Relaxed structures: WMoO6

In WMoO6, every Mo atom was replaced by S, Cr or Re. Each began in the structure of WMoO6, and the atoms and the lattice relaxed within its symmetry.

WReO6 (P4/mmm), held on the lattice of WMoO6, relaxed in PBE:
{"group": "P4/mmm", "cell": {"a": 3.822, "c": 7.644}, "sites": [["O", "2e", 0, 0.5, 0.5], ["O", "2f", 0, 0.5, 0], ["O", "2g", 0, 0, 0.2464], ["Re", "1a", 0, 0, 0], ["W", "1b", 0, 0, 0.5]]}
